Computed properties of Fe2CoNiB2 (Fmm2)

The starting structure is that of FeNiB (Fmmm), with 1/2 of the Ni replaced by Co in one ordered arrangement.

Method
The geometry is from PBE (VASP, 520 eV cutoff) under symmetry constraints. Values from the machine-learned potential MACE-MPA-0 follow a separate relaxation.

Computing times, on virtual CPUs of a shared server
Method | k-points | One run
PBE (VASP) | 11×11×11 | 3.8 min on 4 CPUs
MACE-MPA-0 | n/a | under 1 s on 1 CPU
One run is the wall time to compute the 6-atom cell from scratch, at fixed geometry with those k-points, plus any analysis of its bands, orbitals and charges, which differs between methods.

The density of states is a broadened average over interpolated bands, and can be 20% or more from the value at the Fermi level itself. Bulk Fe2CoNiB2 was computed with parallel spins. At its relaxed geometry under PBE, the lower of two antiparallel starts ends about 45 meV per magnetic atom higher, and no other order was tried.

Structure
The crystal is orthorhombic, Fmm2 (No. 42), with a = 4.201 Å, b = 7.021 Å, c = 7.227 Å. Its sites are B 8b (1/4, 1/4, 0.251); Fe 8c (0, 0.333, 0.000); Co 4a (0, 0, 0.833); Ni 4a (0, 0, 0.165).

Stability
At 0 K, MACE-MPA-0 finds no imaginary vibration in a supercell of 48 atoms.

Properties
Property | Method and value
Formation energy (eV/atom) | PBE gives −0.251, MACE-MPA-0 gives −0.254
Spin moment per atom (μB) | PBE gives 0.82
Volume per atom (Å³) | PBE gives 8.88, MACE-MPA-0 gives 8.91
Bulk modulus (GPa) | MACE-MPA-0 gives 229
Density of states at E_F (states/eV per atom) | PBE gives 0.93

It has no band gap in PBE, and the states at the Fermi level are mainly Fe d and Co d.